Relaxed structures: Pb5S2Se3

In Pb5S2Se3, every Pb atom was replaced by Cd or Sn. Each began in the structure of Pb5S2Se3, and the atoms and the lattice relaxed within its symmetry.

Pb5S2Se3 (R-3m), relaxed in r2SCAN (our DFT code):
{"group": "R-3m", "cell": {"a": 4.31, "c": 52.784}, "sites": [["Pb", "3a", 0, 0, 0], ["Pb", "6c", 0, 0, 0.201], ["Pb", "6c", 0, 0, 0.3971], ["S", "6c", 0, 0, 0.3014], ["Se", "3b", 0, 0, 0.5], ["Se", "6c", 0, 0, 0.0981]]}

Pb5S2Se3 (R-3m), relaxed in PBEsol (our DFT code):
{"group": "R-3m", "cell": {"a": 4.257, "c": 52.14}, "sites": [["Pb", "3a", 0, 0, 0], ["Pb", "6c", 0, 0, 0.201], ["Pb", "6c", 0, 0, 0.397], ["S", "6c", 0, 0, 0.3015], ["Se", "3b", 0, 0, 0.5], ["Se", "6c", 0, 0, 0.098]]}

Pb5S2Se3 (R-3m), relaxed in HSE06 (our DFT code):
{"group": "R-3m", "cell": {"a": 4.305, "c": 52.747}, "sites": [["Pb", "3a", 0, 0, 0], ["Pb", "6c", 0, 0, 0.2009], ["Pb", "6c", 0, 0, 0.3971], ["S", "6c", 0, 0, 0.3014], ["Se", "3b", 0, 0, 0.5], ["Se", "6c", 0, 0, 0.0982]]}

Pb5S2Se3 (R-3m), relaxed in LDA (CP2K):
{"group": "R-3m", "cell": {"a": 4.19, "c": 51.292}, "sites": [["Pb", "3a", 0, 0, 0], ["Pb", "6c", 0, 0, 0.201], ["Pb", "6c", 0, 0, 0.397], ["S", "6c", 0, 0, 0.3014], ["Se", "3b", 0, 0, 0.5], ["Se", "6c", 0, 0, 0.0981]]}

Cd5S2Se3 (R-3m), relaxed in r2SCAN (our DFT code):
{"group": "R-3m", "cell": {"a": 3.955, "c": 48.442}, "sites": [["Cd", "3a", 0, 0, 0], ["Cd", "6c", 0, 0, 0.201], ["Cd", "6c", 0, 0, 0.397], ["S", "6c", 0, 0, 0.3015], ["Se", "3b", 0, 0, 0.5], ["Se", "6c", 0, 0, 0.098]]}

Cd5S2Se3 (R-3m), relaxed in PBEsol (our DFT code):
{"group": "R-3m", "cell": {"a": 3.91, "c": 48.045}, "sites": [["Cd", "3a", 0, 0, 0], ["Cd", "6c", 0, 0, 0.2012], ["Cd", "6c", 0, 0, 0.3967], ["S", "6c", 0, 0, 0.3016], ["Se", "3b", 0, 0, 0.5], ["Se", "6c", 0, 0, 0.0979]]}

Cd5S2Se3 (R-3m), relaxed in HSE06 (our DFT code):
{"group": "R-3m", "cell": {"a": 3.955, "c": 48.448}, "sites": [["Cd", "3a", 0, 0, 0], ["Cd", "6c", 0, 0, 0.201], ["Cd", "6c", 0, 0, 0.397], ["S", "6c", 0, 0, 0.3015], ["Se", "3b", 0, 0, 0.5], ["Se", "6c", 0, 0, 0.098]]}

Cd5S2Se3 (R-3m), relaxed in LDA (CP2K):
{"group": "R-3m", "cell": {"a": 3.893, "c": 47.831}, "sites": [["Cd", "3a", 0, 0, 0], ["Cd", "6c", 0, 0, 0.2011], ["Cd", "6c", 0, 0, 0.3969], ["S", "6c", 0, 0, 0.3015], ["Se", "3b", 0, 0, 0.5], ["Se", "6c", 0, 0, 0.098]]}

Sn5S2Se3 (R-3m), relaxed in r2SCAN (our DFT code):
{"group": "R-3m", "cell": {"a": 4.198, "c": 51.367}, "sites": [["S", "6c", 0, 0, 0.3016], ["Se", "3b", 0, 0, 0.5], ["Se", "6c", 0, 0, 0.0979], ["Sn", "3a", 0, 0, 0], ["Sn", "6c", 0, 0, 0.201], ["Sn", "6c", 0, 0, 0.3968]]}

Sn5S2Se3 (R-3m), relaxed in PBEsol (our DFT code):
{"group": "R-3m", "cell": {"a": 4.15, "c": 50.745}, "sites": [["S", "6c", 0, 0, 0.3017], ["Se", "3b", 0, 0, 0.5], ["Se", "6c", 0, 0, 0.0977], ["Sn", "3a", 0, 0, 0], ["Sn", "6c", 0, 0, 0.2011], ["Sn", "6c", 0, 0, 0.3966]]}

Sn5S2Se3 (R-3m), relaxed in HSE06 (our DFT code):
{"group": "R-3m", "cell": {"a": 4.196, "c": 51.369}, "sites": [["S", "6c", 0, 0, 0.3015], ["Se", "3b", 0, 0, 0.5], ["Se", "6c", 0, 0, 0.098], ["Sn", "3a", 0, 0, 0], ["Sn", "6c", 0, 0, 0.201], ["Sn", "6c", 0, 0, 0.3969]]}

Sn5S2Se3 (R-3m), relaxed in LDA (CP2K):
{"group": "R-3m", "cell": {"a": 4.116, "c": 50.33}, "sites": [["S", "6c", 0, 0, 0.3016], ["Se", "3b", 0, 0, 0.5], ["Se", "6c", 0, 0, 0.0978], ["Sn", "3a", 0, 0, 0], ["Sn", "6c", 0, 0, 0.2011], ["Sn", "6c", 0, 0, 0.3968]]}

Sn5S2Se3 (R-3m), held on the lattice of Pb5S2Se3, relaxed in r2SCAN (our DFT code):
{"group": "R-3m", "cell": {"a": 4.31, "c": 52.784}, "sites": [["S", "6c", 0, 0, 0.3015], ["Se", "3b", 0, 0, 0.5], ["Se", "6c", 0, 0, 0.098], ["Sn", "3a", 0, 0, 0], ["Sn", "6c", 0, 0, 0.201], ["Sn", "6c", 0, 0, 0.397]]}

Sn5S2Se3 (R-3m), held on the lattice of Pb5S2Se3, relaxed in PBEsol (our DFT code):
{"group": "R-3m", "cell": {"a": 4.257, "c": 52.14}, "sites": [["S", "6c", 0, 0, 0.3015], ["Se", "3b", 0, 0, 0.5], ["Se", "6c", 0, 0, 0.0979], ["Sn", "3a", 0, 0, 0], ["Sn", "6c", 0, 0, 0.201], ["Sn", "6c", 0, 0, 0.3969]]}

Sn5S2Se3 (R-3m), held on the lattice of Pb5S2Se3, relaxed in HSE06 (our DFT code):
{"group": "R-3m", "cell": {"a": 4.306, "c": 52.74}, "sites": [["S", "6c", 0, 0, 0.3014], ["Se", "3b", 0, 0, 0.5], ["Se", "6c", 0, 0, 0.0981], ["Sn", "3a", 0, 0, 0], ["Sn", "6c", 0, 0, 0.201], ["Sn", "6c", 0, 0, 0.3971]]}

Sn5S2Se3 (R-3m), held on the lattice of Pb5S2Se3, relaxed in LDA (CP2K):
{"group": "R-3m", "cell": {"a": 4.19, "c": 51.293}, "sites": [["S", "6c", 0, 0, 0.3015], ["Se", "3b", 0, 0, 0.5], ["Se", "6c", 0, 0, 0.0979], ["Sn", "3a", 0, 0, 0], ["Sn", "6c", 0, 0, 0.201], ["Sn", "6c", 0, 0, 0.3969]]}
